Sr5Mn2InO10 (I4/mmm)

The starting structure is that of Sr5Ni2BiO10 (I4/mmm), with Ni replaced by Mn, and Bi replaced by In.

Method
VASP relaxed the atoms and the lattice in PBE+U, with PBE PAW potentials (O, Mn_pv, Sr_sv, In_d), a 520 eV cutoff, Gaussian smearing of 0.05 eV, U = 3.9 eV on Mn d and 4×4×4 k-points along the computed cell's own vectors. r2SCAN was run once at that geometry, with no U, from the same starting spins. The spins are collinear and spin–orbit coupling is left out, so no moment has an orbital part. An atom's moment is the part within a sphere round it, so the atoms' moments needn't add up to the cell's. In a test, such moments on V to Ni lay typically 0.2 to 0.4 μB from measured ordered moments. In a test, a search of spin orders like the one below ended with antiparallel spins for three in four known antiferromagnets, and with parallel ones for seven in eight ferromagnets.

Computing times, on virtual CPUs of a shared Intel Xeon server
Method | k-points | Work | Runs | Total CPU time
PBE+U (VASP) | 4×4×4 | 1 cell of 18 atoms, relaxed | 5 | 75 min
r2SCAN (VASP) | 4×4×4 | 1 cell of 18 atoms, fixed geometry | 1 | 29 min
A total includes any relaxation, mostly from another method's geometry, and further runs for band edges, spin states, other properties or references, whose cells and meshes can differ.

A machine-learned potential finds that the relaxed structure, once disturbed, distorts and gains about 30 meV per atom or more. In a metal, r2SCAN tends to overstate moments. The PBE+U formation energy is against the pure elements, each relaxed by the same method but with no U on Mn. It includes the fitted corrections of Wang et al. (2021) that the Materials Project uses: −0.687 eV for each O and −1.668 eV for each Mn. In a test on known compounds, such values lay typically 0.05 eV per atom from measured enthalpies, and over 0.18 in one case of ten. It doesn't show whether the crystal is stable against other compounds.

Structure
The crystal is tetragonal (I4/mmm). Its 18-atom cell in fractional coordinates:
a, b, c = 5.382, 5.382, 9.69 Å; α, β, γ = 106.12°, 73.88°, 90°
O 0.5 0 0.5
O 0 0.5 0.5
O 0.5 0.5 0.5
O 0 0 0.5
O 0.8653 0.1347 0.2694
O 0.1347 0.8653 0.7306
O 0.3841 0.6159 0.2317
O 0.6159 0.3841 0.7683
O 0 0.5 0
O 0.5 0 0
Mn 0.2438 0.7562 0.5123
Mn 0.7562 0.2438 0.4877
Sr 0 0 0
Sr 0.3558 0.1442 0.2884
Sr 0.8558 0.6442 0.2884
Sr 0.6442 0.8558 0.7116
Sr 0.1442 0.3558 0.7116
In 0.5 0.5 0

Spin moments in μB, in the same order of atoms:
PBE+U: −0.03 −0.03 −0.03 −0.03 −0.08 −0.08 0.00 0.00 0.00 0.00 3.53 3.53 0.00 0.00 0.00 0.00 0.00 0.01
r2SCAN: 0.03 0.03 0.03 0.03 −0.01 −0.01 0.00 0.00 0.00 0.00 3.29 3.29 0.00 0.00 0.00 0.00 0.00 0.02

Results
Property | Method and value
Net spin moment of the 18-atom cell | PBE+U gives 7.00 μB, r2SCAN gives 7.00 μB
Formation energy | PBE+U gives −2.622 eV/atom
Volume | PBE+U gives 14.34 Å³ per atom

In PBE+U the state given has parallel spins, and no gap or one of under 0.1 eV. Its spins started with sizes of 5 μB on Mn. The crystal was first relaxed from a start with parallel spins, and one other pattern of signs was then tried at that geometry. The first state is the one given. The other had antiparallel spins that cancel, and lay 139 meV per atom of Mn above it. An order that wasn't tried may lie lower. The relaxation kept the symmetry of the atoms and their starting spins. Any distortions of under 0.02 Å were then averaged out.